Crystal record: Sc3InS6 (R3)

The starting structure is a calculated one from the Alexandria database (agm006017877).

VASP relaxed the cell in HSE06, with PBE PAW potentials (S, Sc_sv, In_d), a 450 eV cutoff, Gaussian smearing of 0.02 eV, 25% exact exchange screened at 0.2 1/Å, and energies, forces and stresses corrected to twice the k-points along each axis by r2SCAN's change. A copy was also relaxed with r2SCAN (VASP) and the machine-learned potential PET-OMat-S.

Computing times, on virtual CPUs of a shared AMD EPYC server
Method | k-points | One run
HSE06 (VASP) | 2×2×2 | not given
r2SCAN (VASP) | 5×5×5 | not given
MGGAC (VASP) | 5×5×5 | not given
rSCAN (GPAW) | 5×5×5 | 26 min on 2 CPUs
Hartree-Fock (VASP) | 3×3×3 | not given
PET-OMat-S | n/a | under 1 s on 1 CPU
One run is the wall time to compute the 10-atom cell from scratch, at fixed geometry with those k-points, plus any analysis of its bands, orbitals and charges, which differs between methods. Semilocal runs correct the energies, forces and stresses of HSE06 (VASP) for a coarse k-mesh, and a single run's time leaves them out.

The formation energy's elemental references include the S8 molecule. The HSE06 k-mesh is coarse, which can put its gap about 0.1 eV off.

The crystal is trigonal (R3). Its primitive cell in extended XYZ format, in Å:
10
Lattice="3.2469 1.8746 5.8565 -3.2469 1.8746 5.8565 0 -3.7492 5.8565" pbc="T T T"
S -2.008 0.006 7.077
S 1.009 1.736 7.077
S 0.999 -1.742 7.077
S -1.274 -1.818 10.003
S -0.938 2.012 10.003
S 2.211 -0.194 10.003
Sc 0 0 0.007
Sc 0 0 14.125
Sc 0 0 8.7
In 0 0 5.227

At 0 K, PET-OMat-S finds no imaginary vibration in a supercell of 80 atoms.

Property | HSE06 | r2SCAN | PET-OMat-S
Band gap (eV) | 2.44 | 1.80 | n/a
Formation energy (eV/atom) | −1.727 | −1.806 | −1.532
Volume per atom (Å³) | 21.39 | 21.52 | 21.74
Bulk modulus (GPa) | n/a | n/a | 77
Harmonic-mean electron mass (m_e) | n/a | 0.771 | n/a
Harmonic-mean hole mass (m_e) | n/a | 0.54 | n/a

In HSE06 the gap is indirect; the valence edge is mainly S p; the conduction edge is mainly Sc d. Hartree-Fock typically makes a semiconductor's gap 5.9 eV too wide. Hartree-Fock in the program VASP disagrees on the band gap, giving 9.05 eV.